Relaxed structures: Hf3Ta2AlC2

In Hf3Ta2AlC2, a fraction x of the Al atoms was replaced by Ga. Every composition used one cell of 16 atoms with 2 of these sites, and the atoms and the lattice relaxed.

Hf3Ta2AlC2 (Cm), relaxed in PBEsol:
{"group": "Cm", "cell": {"a": 5.449, "b": 3.144, "c": 14.752, "beta": 90.03}, "sites": [["Al", "2a", 0.3338, 0, 0.2574], ["C", "2a", 0.0004, 0, 0.4893], ["C", "2a", 0.4999, 0.5, 0.0121], ["Hf", "2a", 0.1652, 0.5, 0.7434], ["Hf", "2a", 0.1667, 0.5, 0.0976], ["Hf", "2a", 0.3331, 0, 0.9219], ["Ta", "2a", 0.1671, 0.5, 0.4067], ["Ta", "2a", 0.3339, 0, 0.5717]]}

Hf6Ta4AlGaC4 (Cm), relaxed in r2SCAN:
{"group": "Cm", "cell": {"a": 29.941, "b": 3.173, "c": 5.502, "beta": 100.57}, "sites": [["Al", "2a", 0.3711, 0.5, 0.2044], ["C", "2a", 0.2562, 0.5, 0.7564], ["C", "2a", 0.2564, 0, 0.2572], ["C", "2a", 0.4926, 0.5, 0.9924], ["C", "2a", 0.4926, 0, 0.4931], ["Ga", "2a", 0.3717, 0, 0.7061], ["Hf", "2a", 0.0385, 0.5, 0.8716], ["Hf", "2a", 0.0386, 0, 0.3723], ["Hf", "2a", 0.1283, 0.5, 0.2926], ["Hf", "2a", 0.1283, 0, 0.792], ["Hf", "2a", 0.45, 0.5, 0.6169], ["Hf", "2a", 0.4504, 0, 0.1177], ["Ta", "2a", 0.2148, 0, 0.5482], ["Ta", "2a", 0.2149, 0.5, 0.0489], ["Ta", "2a", 0.2976, 0, 0.9644], ["Ta", "2a", 0.2979, 0.5, 0.4658]]}

Hf3Ta2GaC2 (Cm), relaxed in PBEsol:
{"group": "Cm", "cell": {"a": 5.469, "b": 3.158, "c": 14.531, "beta": 90.01}, "sites": [["C", "2a", 0.0001, 0, 0.9843], ["C", "2a", 0.4996, 0.5, 0.5138], ["Ga", "2a", 0.3333, 0, 0.7434], ["Hf", "2a", 0.1668, 0.5, 0.8985], ["Hf", "2a", 0.1674, 0.5, 0.2565], ["Hf", "2a", 0.3335, 0, 0.0762], ["Ta", "2a", 0.1665, 0.5, 0.5966], ["Ta", "2a", 0.3329, 0, 0.4307]]}
